Relaxed structures: Ir5Pd

The amount of Pt in Ir5Pd was varied, by putting it in place of one Pd atom in cells of 54 and 24 atoms. In each cell the atoms and the lattice relaxed.

Ir5Pd (P-3m1), relaxed in AM05 (Quantum ESPRESSO):
{"group": "P-3m1", "cell": {"a": 2.707, "c": 13.274}, "sites": [["Ir", "1a", 0, 0, 0], ["Ir", "2d", "1/3", "2/3", 0.1663], ["Ir", "2d", "1/3", "2/3", 0.67], ["Pd", "1b", 0, 0, 0.5]]}

Ir5Pd (P-3m1), relaxed in SCAN (VASP):
{"group": "P-3m1", "cell": {"a": 2.685, "c": 13.203}, "sites": [["Ir", "1a", 0, 0, 0], ["Ir", "2d", "1/3", "2/3", 0.1656], ["Ir", "2d", "1/3", "2/3", 0.6716], ["Pd", "1b", 0, 0, 0.5]]}

Pt substituting for Pd in Ir5Pd (P-3m1), 11.1% Pt, relaxed in r2SCAN (VASP):
{"group": "R-3m", "cell": {"a": 8.187, "c": 40.133}, "sites": [["Ir", "3a", 0, 0, 0], ["Ir", "6c", 0, 0, 0.3334], ["Ir", "18f", 0, 0.3334, 0], ["Ir", "18h", 0.1108, 0.2215, 0.1099], ["Ir", "18h", 0.1109, 0.5555, 0.4432], ["Ir", "18h", 0.111, 0.222, 0.4435], ["Ir", "18h", 0.111, 0.5555, 0.6113], ["Ir", "18h", 0.111, 0.5555, 0.9446], ["Ir", "18h", 0.1111, 0.2221, 0.6113], ["Pd", "6c", 0, 0, 0.1667], ["Pd", "18g", 0, 0.3341, 0.5], ["Pt", "3b", 0, 0, 0.5]]}

Pt substituting for Pd in Ir5Pd (P-3m1), 11.1% Pt, relaxed in PBEsol (VASP):
{"group": "R-3m", "cell": {"a": 8.143, "c": 39.892}, "sites": [["Ir", "3a", 0, 0, 0], ["Ir", "6c", 0, 0, 0.3334], ["Ir", "18f", 0, 0.3334, 0], ["Ir", "18h", 0.1108, 0.2216, 0.1101], ["Ir", "18h", 0.111, 0.5555, 0.4434], ["Ir", "18h", 0.111, 0.5555, 0.6112], ["Ir", "18h", 0.1111, 0.2221, 0.4436], ["Ir", "18h", 0.1111, 0.5555, 0.9445], ["Ir", "18h", 0.1111, 0.2222, 0.6112], ["Pd", "6c", 0, 0, 0.1667], ["Pd", "18g", 0, 0.3341, 0.5], ["Pt", "3b", 0, 0, 0.5]]}

Pt substituting for Pd in Ir5Pd (P-3m1), 25% Pt, relaxed in r2SCAN (VASP):
{"group": "P-3m1", "cell": {"a": 5.461, "c": 13.369}, "sites": [["Ir", "1a", 0, 0, 0], ["Ir", "2d", "1/3", "2/3", 0.3294], ["Ir", "2d", "1/3", "2/3", 0.8335], ["Ir", "3e", 0, 0.5, 0], ["Ir", "6i", 0.1663, 0.3326, 0.6698], ["Ir", "6i", 0.1666, 0.3331, 0.1663], ["Pd", "3f", 0, 0.5, 0.5], ["Pt", "1b", 0, 0, 0.5]]}

Pt substituting for Pd in Ir5Pd (P-3m1), 25% Pt, relaxed in PBEsol (VASP):
{"group": "P-3m1", "cell": {"a": 5.432, "c": 13.29}, "sites": [["Ir", "1a", 0, 0, 0], ["Ir", "2d", "1/3", "2/3", 0.3301], ["Ir", "2d", "1/3", "2/3", 0.8335], ["Ir", "3e", 0, 0.5, 0], ["Ir", "6i", 0.1664, 0.3328, 0.6693], ["Ir", "6i", 0.1666, 0.3332, 0.1665], ["Pd", "3f", 0, 0.5, 0.5], ["Pt", "1b", 0, 0, 0.5]]}

Pt substituting for Pd in Ir5Pd (P-3m1), 25% Pt, relaxed in AM05 (Quantum ESPRESSO):
{"group": "P-3m1", "cell": {"a": 5.419, "c": 13.262}, "sites": [["Ir", "1a", 0, 0, 0], ["Ir", "2d", "1/3", "2/3", 0.3297], ["Ir", "2d", "1/3", "2/3", 0.8336], ["Ir", "3e", 0, 0.5, 0], ["Ir", "6i", 0.1663, 0.3327, 0.6696], ["Ir", "6i", 0.1666, 0.3332, 0.1663], ["Pd", "3f", 0, 0.5, 0.5], ["Pt", "1b", 0, 0, 0.5]]}

Pt substituting for Pd in Ir5Pd (P-3m1), 25% Pt, relaxed in SCAN (VASP):
{"group": "P-3m1", "cell": {"a": 5.376, "c": 13.175}, "sites": [["Ir", "1a", 0, 0, 0], ["Ir", "2d", "1/3", "2/3", 0.3281], ["Ir", "2d", "1/3", "2/3", 0.8339], ["Ir", "3e", 0, 0.5, 0], ["Ir", "6i", 0.1661, 0.3321, 0.6708], ["Ir", "6i", 0.1665, 0.3331, 0.1658], ["Pd", "3f", 0, 0.5, 0.5], ["Pt", "1b", 0, 0, 0.5]]}
